Relaxed structures: LaYIn6

One point defect at a time was put into LaYIn6: In vacancy (site 1 of 2); Y-on-In antisite (site 2 of 2). The perfect cell has 24 atoms. Its lattice was held, and the atoms relaxed.

LaYIn6 (P-6m2), relaxed in r2SCAN (VASP):
{"group": "P-6m2", "cell": {"a": 6.876, "c": 5.071}, "sites": [["In", "3j", 0.0176, 0.5088, 0], ["In", "3k", 0.1816, 0.3632, 0.5], ["La", "1a", 0, 0, 0], ["Y", "1f", "2/3", "1/3", 0.5]]}

LaYIn6 (P-6m2), relaxed in PBEsol (VASP):
{"group": "P-6m2", "cell": {"a": 6.752, "c": 5.062}, "sites": [["In", "3j", 0.5065, 0.013, 0], ["In", "3k", 0.3576, 0.1788, 0.5], ["La", "1a", 0, 0, 0], ["Y", "1d", "1/3", "2/3", 0.5]]}

A neutral In vacancy (site 1 of 2) in LaYIn6 (P-6m2), 24-atom cell, relaxed in r2SCAN (VASP):
23
Lattice="-3.4381 5.9549 5.0715 -3.4381 -5.9549 5.0715 6.8761 0 5.0715" pbc="T T T"
La 0.028 0.025 5.041
In 3.427 0.105 5.017
In 1.669 -2.979 5.082
In -3.439 0.071 5.133
In -1.815 2.935 5.126
La -3.446 5.918 5.102
In -1.551 -4.814 7.519
In -0.051 -2.179 7.518
In 1.603 -4.877 7.59
Y -3.447 -2.029 7.599
Y 3.472 -1.955 7.616
In -1.851 1.051 7.624
In 1.866 1.07 7.608
In 4.966 1.103 7.607
In 3.445 3.804 7.606
Y 0.027 3.954 7.607
In -5.015 1.133 7.696
In -3.482 3.75 7.695
In -1.616 -3.018 10.146
In 1.657 -3.012 10.082
In -3.462 0.044 10.132
La -0.01 0.006 10.143
In 1.805 2.908 10.14

A neutral In vacancy (site 1 of 2) in LaYIn6 (P-6m2), 24-atom cell, relaxed in PBEsol (VASP):
23
Lattice="-3.3761 5.8475 5.0618 -3.3761 -5.8475 5.0618 6.7521 0 5.0618" pbc="T T T"
La 0.023 0.016 5.032
In 3.367 0.085 5.018
In 1.636 -2.931 5.073
In -3.377 0.057 5.113
In -1.767 2.889 5.106
La -3.378 5.819 5.091
In -1.55 -4.746 7.517
In -0.048 -2.112 7.512
In 1.605 -4.81 7.585
Y -3.382 -1.984 7.58
Y 3.403 -1.927 7.606
In -1.784 1.015 7.6
In 1.804 1.035 7.592
In 4.908 1.065 7.593
In 3.382 3.768 7.593
Y 0.014 3.89 7.593
In -4.947 1.098 7.674
In -3.417 3.715 7.669
In -1.609 -2.957 10.126
In 1.638 -2.951 10.073
In -3.396 0.049 10.113
La -0.007 0.004 10.124
In 1.756 2.872 10.121

A neutral Y-on-In antisite (site 2 of 2) in LaYIn6 (P-6m2), 24-atom cell, relaxed in r2SCAN (VASP):
24
Lattice="-3.4381 5.9549 5.0715 -3.4381 -5.9549 5.0715 6.8761 0 5.0715" pbc="T T T"
La -0.005 -0.02 0.282
In 3.48 0.012 5.015
In -1.879 2.987 5.023
In -1.652 -3.055 5.142
La -0.059 0.034 5.071
In -2.014 1.055 7.548
In 1.922 1.161 7.486
Y -0.137 3.802 7.544
In 3.37 3.947 7.541
In 0.092 -2.258 7.556
Y -3.387 -2.014 7.607
In -1.437 -4.906 7.658
Y 3.515 -1.783 7.671
In -5.171 1.063 7.673
In 4.956 1.217 7.666
In -3.482 3.71 7.728
La 0.015 0.015 9.861
In -1.619 -2.997 10.072
In 1.686 -3.025 10.138
In -3.413 0.052 10.147
In 1.766 2.95 10.143
In 3.35 0.134 10.191
In -1.708 2.935 10.199
Y -1.624 0.938 12.679

A neutral Y-on-In antisite (site 2 of 2) in LaYIn6 (P-6m2), 24-atom cell, relaxed in PBEsol (VASP):
24
Lattice="-3.3761 5.8475 5.0618 -3.3761 -5.8475 5.0618 6.7521 0 5.0618" pbc="T T T"
La -0.002 -0.021 0.233
In 3.406 0.014 5.007
In -1.813 2.928 5.016
In -1.641 -2.982 5.118
In 1.69 -2.957 5.117
La -0.046 0.026 5.062
In -1.926 1.019 7.541
In 1.86 1.117 7.492
Y -0.131 3.752 7.543
In 3.321 3.878 7.539
In -1.455 -4.823 7.635
In 0.073 -2.176 7.55
Y -3.332 -1.975 7.593
Y 3.437 -1.763 7.643
In -5.074 1.032 7.647
In 4.906 1.158 7.644
In -3.414 3.679 7.694
La 0.017 0.013 9.891
In 1.657 -2.967 10.118
In -1.614 -2.935 10.068
In -3.354 0.048 10.13
In 1.722 2.904 10.124
In 3.31 0.106 10.17
Y -1.598 0.923 12.655
